Relaxed structures: Mo2Sb3

In Mo2Sb3, one Sb atom in 18 (site 3 of 3) was replaced by Cd, Sn or Bi. All runs used one cell of 30 atoms, in which the atoms and the lattice relaxed.

Cd substituting for Sb (site 3 of 3) in Mo2Sb3 (C2/m), 1 in 18, relaxed in r2SCAN:
30
Lattice="7.2397 -5.1324 0.0284 -7.2397 -5.1324 -0.0284 -1.2911 -5.1324 -8.5729" pbc="T T T"
Mo 1.722 -11.976 -7.549
Mo -5.545 -10.283 -7.545
Mo 1.695 -8.536 -7.516
Sb -0.457 -13.687 -7.382
Sb -0.457 -10.264 -7.382
Sb -0.507 -6.843 -7.384
Sb -3.529 -11.976 -6.97
Sb -3.529 -8.556 -6.97
Sb 3.71 -10.262 -6.942
Mo -1.271 -11.976 -5.295
Mo -1.253 -8.567 -5.291
Mo -1.253 -5.12 -5.291
Sb -5.757 -6.843 -4.778
Sb 1.489 -8.526 -4.737
Sb 1.489 -5.16 -4.737
Sb -2.774 -10.265 -3.808
Sb 4.465 -8.554 -3.779
Sb -2.751 -6.843 -3.821
Mo -0.025 -10.241 -3.342
Mo -0.025 -3.445 -3.342
Mo -0.025 -6.843 -3.223
Sb 2.272 -6.843 -1.631
Sb -5.017 -5.183 -1.634
Sb 2.223 -3.371 -1.606
Sb -0.828 -8.623 -1.202
Sb -0.828 -5.063 -1.202
Cd -0.769 -1.711 -1.16
Mo -2.963 -6.843 -1.038
Mo 4.185 -5.074 -1.005
Mo -3.054 -3.48 -1.033

Sn substituting for Sb (site 3 of 3) in Mo2Sb3 (C2/m), 1 in 18, relaxed in r2SCAN:
30
Lattice="7.2609 -5.1153 0.0098 -7.2609 -5.1153 -0.0098 -1.2729 -5.1153 -8.5782" pbc="T T T"
Mo 1.723 -11.936 -7.544
Mo -5.537 -10.238 -7.55
Mo 1.724 -8.518 -7.54
Sb -0.453 -13.646 -7.381
Sb -0.453 -10.225 -7.381
Sb -0.481 -6.82 -7.4
Sb -3.537 -11.936 -6.957
Sb 3.72 -10.233 -6.95
Sb -3.541 -8.523 -6.96
Mo -1.263 -11.936 -5.33
Mo -1.262 -8.526 -5.327
Mo -1.262 -5.114 -5.327
Sb 1.48 -8.514 -4.755
Sb -5.781 -6.82 -4.764
Sb 1.48 -5.127 -4.755
Sb -2.744 -10.231 -3.815
Sb 4.516 -8.525 -3.805
Sb -2.743 -6.82 -3.82
Mo 0.003 -10.217 -3.272
Mo 0.003 -3.424 -3.272
Mo -0.007 -6.82 -3.231
Sb 2.275 -6.82 -1.623
Sb -5.001 -5.131 -1.63
Sb 2.26 -3.394 -1.62
Sb -0.818 -8.549 -1.196
Sb -0.818 -5.092 -1.196
Sn -0.81 -1.705 -1.197
Mo -2.989 -6.82 -1.029
Mo 4.243 -5.097 -1.018
Mo -3.018 -3.428 -1.027

Bi substituting for Sb (site 3 of 3) in Mo2Sb3 (C2/m), 1 in 18, relaxed in r2SCAN:
30
Lattice="7.2953 -5.1264 -0.0122 -7.2953 -5.1264 0.0122 -1.2531 -5.1264 -8.5791" pbc="T T T"
Mo 1.749 -11.962 -7.551
Mo 1.762 -8.545 -7.559
Mo -5.533 -10.252 -7.547
Sb -0.44 -13.674 -7.385
Sb -0.44 -10.249 -7.385
Sb -0.4 -6.835 -7.318
Sb -3.539 -11.962 -6.957
Sb 3.744 -10.252 -6.952
Sb -3.552 -8.544 -6.94
Mo -1.26 -11.962 -5.332
Mo -1.262 -8.553 -5.321
Mo -1.262 -5.117 -5.321
Sb 1.5 -8.531 -4.773
Sb -5.803 -6.835 -4.762
Sb 1.5 -5.139 -4.773
Sb -2.739 -10.259 -3.803
Sb 4.556 -8.538 -3.815
Sb -2.737 -6.835 -3.811
Mo 0.023 -10.23 -3.289
Mo 0.023 -3.441 -3.289
Mo 0.011 -6.835 -3.248
Sb 2.283 -6.835 -1.628
Sb -5.009 -5.131 -1.63
Sb 2.287 -3.413 -1.642
Sb -0.828 -8.546 -1.212
Sb -0.828 -5.124 -1.212
Bi -0.794 -1.709 -1.173
Mo -3.017 -6.835 -1.025
Mo 4.251 -5.11 -1.022
Mo -3.045 -3.434 -1.01
